Relaxed structures: Sr2MgAu

The outermost plane of Au on both faces of a (110) film of Sr2MgAu was replaced by Cu, Ag or Pt. The film has 12 atoms in its cell. They relaxed, at the in-plane lattice that an earlier step gave it.

A (110) film of Sr2MgAu, about 8 Å thick (on the ordered crystal's own axes), relaxed in PBEsol (our DFT code):
12
Lattice="8.4656 0 0 0 5.3798 0 0 0 18.3798" pbc="T T F"
Sr 2.374 2.69 6.45
Sr 6.092 2.69 6.45
Au 4.233 0 6.653
Mg 0 0 6.937
Sr 2.489 0 9.19
Sr 5.977 0 9.19
Mg 0 2.69 9.19
Au 4.233 2.69 9.19
Mg 0 0 11.443
Au 4.233 0 11.726
Sr 2.374 2.69 11.93
Sr 6.092 2.69 11.93

A (110) film of Sr2MgAu, about 8 Å thick (on the ordered crystal's own axes), relaxed in r2SCAN (our DFT code):
12
Lattice="8.4656 0 0 0 5.3798 0 0 0 18.3798" pbc="T T F"
Sr 2.345 2.69 6.379
Sr 6.121 2.69 6.379
Au 4.233 0 6.611
Mg 0 0 6.888
Sr 2.474 0 9.19
Sr 5.991 0 9.19
Mg 0 2.69 9.19
Au 4.233 2.69 9.19
Mg 0 0 11.492
Au 4.233 0 11.769
Sr 2.345 2.69 12.001
Sr 6.121 2.69 12.001

A (110) film of Sr2MgAu, about 8 Å thick (on the ordered crystal's own axes), relaxed in LDA (SIESTA):
12
Lattice="8.4656 0 0 0 5.3798 0 0 0 18.3798" pbc="T T F"
Sr 2.386 2.69 6.552
Sr 6.079 2.69 6.552
Au 4.233 0 6.72
Mg 0 0 6.92
Sr 2.465 0 9.19
Sr 6.001 0 9.19
Mg 0 2.69 9.19
Au 4.233 2.69 9.19
Mg 0 0 11.46
Au 4.233 0 11.659
Sr 2.386 2.69 11.828
Sr 6.079 2.69 11.828

A (110) film of Sr2MgAu, about 8 Å thick (on the ordered crystal's own axes), with Cu for the outermost Au, relaxed in PBEsol (our DFT code):
12
Lattice="8.4656 0 0 0 5.3798 0 0 0 18.4802" pbc="T T F"
Sr 2.366 2.69 6.531
Sr 6.1 2.69 6.531
Cu 4.233 0 6.768
Mg 0 0 6.993
Sr 2.494 0 9.24
Sr 5.972 0 9.24
Mg 0 2.69 9.24
Au 4.233 2.69 9.24
Mg 0 0 11.487
Cu 4.233 0 11.712
Sr 2.366 2.69 11.95
Sr 6.1 2.69 11.95

A (110) film of Sr2MgAu, about 8 Å thick (on the ordered crystal's own axes), with Cu for the outermost Au, relaxed in r2SCAN (our DFT code):
12
Lattice="8.4656 0 0 0 5.3798 0 0 0 18.4802" pbc="T T F"
Sr 2.343 2.69 6.46
Sr 6.123 2.69 6.46
Cu 4.233 0 6.716
Mg 0 0 6.948
Sr 2.485 0 9.24
Sr 5.981 0 9.24
Mg 0 2.69 9.24
Au 4.233 2.69 9.24
Mg 0 0 11.532
Cu 4.233 0 11.764
Sr 2.343 2.69 12.02
Sr 6.123 2.69 12.02

A (110) film of Sr2MgAu, about 8 Å thick (on the ordered crystal's own axes), with Cu for the outermost Au, relaxed in LDA (SIESTA):
12
Lattice="8.4656 0 0 0 5.3798 0 0 0 18.4802" pbc="T T F"
Sr 2.382 2.69 6.634
Sr 6.084 2.69 6.634
Cu 4.233 0 6.829
Mg 0 0 6.993
Sr 2.484 0 9.24
Sr 5.982 0 9.24
Mg 0 2.69 9.24
Au 4.233 2.69 9.24
Mg 0 0 11.487
Cu 4.233 0 11.651
Sr 2.382 2.69 11.846
Sr 6.084 2.69 11.846

A (110) film of Sr2MgAu, about 8 Å thick (on the ordered crystal's own axes), with Ag for the outermost Au, relaxed in PBEsol (our DFT code):
12
Lattice="8.4656 0 0 0 5.3798 0 0 0 18.4802" pbc="T T F"
Sr 2.319 2.69 6.496
Sr 6.146 2.69 6.496
Ag 4.233 0 6.616
Mg 0 0 6.966
Sr 2.469 0 9.24
Sr 5.997 0 9.24
Mg 0 2.69 9.24
Au 4.233 2.69 9.24
Mg 0 0 11.514
Ag 4.233 0 11.864
Sr 2.319 2.69 11.984
Sr 6.146 2.69 11.984

A (110) film of Sr2MgAu, about 8 Å thick (on the ordered crystal's own axes), with Ag for the outermost Au, relaxed in r2SCAN (our DFT code):
12
Lattice="8.4656 0 0 0 5.3798 0 0 0 18.4802" pbc="T T F"
Sr 2.292 2.69 6.419
Sr 6.173 2.69 6.419
Ag 4.233 0 6.568
Mg 0 0 6.918
Sr 2.455 0 9.24
Sr 6.01 0 9.24
Mg 0 2.69 9.24
Au 4.233 2.69 9.24
Mg 0 0 11.562
Ag 4.233 0 11.913
Sr 2.292 2.69 12.061
Sr 6.173 2.69 12.061

A (110) film of Sr2MgAu, about 8 Å thick (on the ordered crystal's own axes), with Ag for the outermost Au, relaxed in LDA (SIESTA):
12
Lattice="8.4656 0 0 0 5.3798 0 0 0 18.4802" pbc="T T F"
Sr 2.344 2.69 6.604
Sr 6.121 2.69 6.604
Ag 4.233 0 6.692
Mg 0 0 6.97
Sr 2.457 0 9.24
Sr 6.008 0 9.24
Mg 0 2.69 9.24
Au 4.233 2.69 9.24
Mg 0 0 11.511
Ag 4.233 0 11.788
Sr 2.344 2.69 11.877
Sr 6.121 2.69 11.877

A (110) film of Sr2MgAu, about 8 Å thick (on the ordered crystal's own axes), with Pt for the outermost Au, relaxed in PBEsol (our DFT code):
12
Lattice="8.4656 0 0 0 5.3798 0 0 0 18.4802" pbc="T T F"
Sr 2.448 2.69 6.511
Sr 6.018 2.69 6.511
Pt 4.233 0 6.81
Mg 0 0 7.01
Sr 2.531 0 9.24
Sr 5.934 0 9.24
Mg 0 2.69 9.24
Au 4.233 2.69 9.24
Mg 0 0 11.471
Pt 4.233 0 11.67
Sr 2.448 2.69 11.97
Sr 6.018 2.69 11.97

A (110) film of Sr2MgAu, about 8 Å thick (on the ordered crystal's own axes), with Pt for the outermost Au, relaxed in r2SCAN (our DFT code):
12
Lattice="8.4656 0 0 0 5.3798 0 0 0 18.4802" pbc="T T F"
Sr 2.424 2.69 6.448
Sr 6.042 2.69 6.448
Pt 4.233 0 6.749
Mg 0 0 6.983
Sr 2.528 0 9.24
Sr 5.938 0 9.24
Mg 0 2.69 9.24
Au 4.233 2.69 9.24
Mg 0 0 11.497
Pt 4.233 0 11.732
Sr 2.424 2.69 12.032
Sr 6.042 2.69 12.032

A (110) film of Sr2MgAu, about 8 Å thick (on the ordered crystal's own axes), with Pt for the outermost Au, relaxed in LDA (SIESTA):
12
Lattice="8.4656 0 0 0 5.3798 0 0 0 18.4802" pbc="T T F"
Sr 2.454 2.69 6.604
Sr 6.011 2.69 6.604
Pt 4.233 0 6.874
Mg 0 0 7.001
Sr 2.519 0 9.24
Sr 5.947 0 9.24
Mg 0 2.69 9.24
Au 4.233 2.69 9.24
Mg 0 0 11.48
Pt 4.233 0 11.606
Sr 2.454 2.69 11.876
Sr 6.011 2.69 11.876
